Orthorhombic Mn2Co3Ga from first principles

This crystal was derived from Mn2Co3Al (Cmmm) by replacing Al by Ga.

How was it computed?
PBEsol: plane-wave DFT (VASP), gave the structure
PET-OMat-S: machine-learned potential, relaxed for itself

Computing times, on virtual CPUs of a shared Intel Xeon server
Method | k-points | One run
PBEsol (VASP) | 11×11×14 | not given
PET-OMat-S | n/a | under 1 s on 1 CPU
PBEsol+DMFT (w2dynamics) | 14×10×10 | 14 min on 8 CPUs
One run is the wall time to compute the 6-atom cell from scratch, at fixed geometry with those k-points, plus any analysis of its bands, orbitals and charges, which differs between methods. DMFT's k-points and times are for primitive cells, which can have fewer atoms, and one run covers its bands and all the iterations of its loop.

The formation energy's elemental references include antiferromagnetic fcc Mn. The density of states is a broadened average over interpolated bands, and can be 20% or more from the value at the Fermi level itself. Bulk Mn2Co3Ga was computed with parallel spins. At its relaxed geometry under PBEsol, one antiparallel start ends about 60 meV per magnetic atom higher, and no other order was tried.

Where are the atoms?
Orthorhombic, Cmmm (No. 65), with a = 3.946 Å, b = 11.861 Å, c = 2.861 Å
Ga 2a (0, 0, 0)
Mn 4i (0, 0.3346, 0)
Co 2c (0, 1/2, 1/2), 4j (0, 0.1704, 1/2)

What does the calculation predict?
Property | Method and value
Formation energy (eV/atom) | PBEsol gives −0.141, PET-OMat-S gives −0.159
Spin moment per atom (μB) | PBEsol gives 1.34
Volume per atom (Å³) | PBEsol gives 11.16, PET-OMat-S gives 11.59
Bulk modulus (GPa) | PET-OMat-S gives 199
Density of states at E_F (states/eV per atom) | PBEsol gives 0.49

It has no band gap in PBEsol, and the states at the Fermi level are mainly Co d and Mn d. Dynamical mean-field theory (PBEsol+DMFT in w2dynamics; U = 7.3 eV and J = 0.88 eV on Co d; U = 6 eV and J = 0.76 eV on Mn d) describes the paramagnet at 600 K. Such results depend on U and J. The paramagnet is a bad metal, in which d electrons of Mn scatter too strongly to form quasiparticles, so it has no mass enhancement. It has unscreened d moments of up to 3.2 μB.

What is known of its stability?
At 0 K, PET-OMat-S finds no imaginary vibration in a supercell of 12 atoms.